Computed properties of YPb2BiO6 (C2/m)

YPb2BiO6 was derived from YPb2SbO6 (C2/m) by replacing Sb by Bi.

Method
Structure relaxed by r2SCAN in our DFT code. Also run on that structure: the hybrid HSE06 (our DFT code). Relaxed separately: PBEsol (our DFT code).

Computing times, on virtual CPUs of a shared AMD EPYC server
Method | k-points | One run
r2SCAN (our DFT code) | 5×5×5 | 54 s on 1 CPU
PBEsol (our DFT code) | 5×5×5 | 32 s on 1 CPU
r2SCAN+rVV10 (our DFT code) | 5×5×5 | 35 s on 1 CPU
MGGAC (VASP) | 5×5×5 | not given
HSE06 (our DFT code) | 3×3×3 | 51 s on 1 CPU
M06-SX (VASP) | 3×3×3 | not given
One run is the wall time to compute the 10-atom cell from scratch, at fixed geometry with those k-points, plus any analysis of its bands, orbitals and charges, which differs between methods.

A machine-learned potential finds that this structure, once disturbed, distorts and gains at least 9 meV per atom. Spin-orbit coupling is left out of the properties listed below, though the crystal holds Bi and Pb.

Structure
data_YPb2BiO6
_symmetry_space_group_name_H-M 'C2/m'
_symmetry_Int_Tables_number 12
_cell_length_a 10.236
_cell_length_b 5.973
_cell_length_c 6.081
_cell_angle_alpha 90
_cell_angle_beta 125.21
_cell_angle_gamma 90
loop_
_atom_site_label
_atom_site_fract_x
_atom_site_fract_y
_atom_site_fract_z
O1 0.2611 0 0.1752
O2 0.0589 0.2553 0.3182
Y1 0 0 0
Bi1 0 0.5 0.5
Pb1 0.2474 0 0.7158

Y has 6 O at 2.23 to 2.26 Å; Bi has 6 O at 2.08 to 2.12 Å; Pb has 5 O at 2.55 to 2.71 Å.

Properties
Property | r2SCAN | HSE06 | PBEsol
Band gap (eV) | 1.87 | 2.64 | 1.35
Formation energy (eV/atom) | −1.796 | n/a | −1.680
Volume per atom (Å³) | 15.19 | n/a | 15.02
Bulk modulus (GPa) | n/a | n/a | 121
Harmonic-mean electron mass (m_e) | 0.521 | n/a | 0.507
Harmonic-mean hole mass (m_e) | 1.52 | n/a | n/a

In r2SCAN the gap is indirect; the valence edge is mainly O p and Pb s; the conduction edge is mainly O p and Bi s. Local-orbital PBEsol in the program CP2K disagrees on the harmonic-mean hole mass, giving 1.09 m_e.

Stability
At 0 K, r2SCAN finds it unstable, with imaginary vibration at the zone centre (down to 47i cm⁻¹).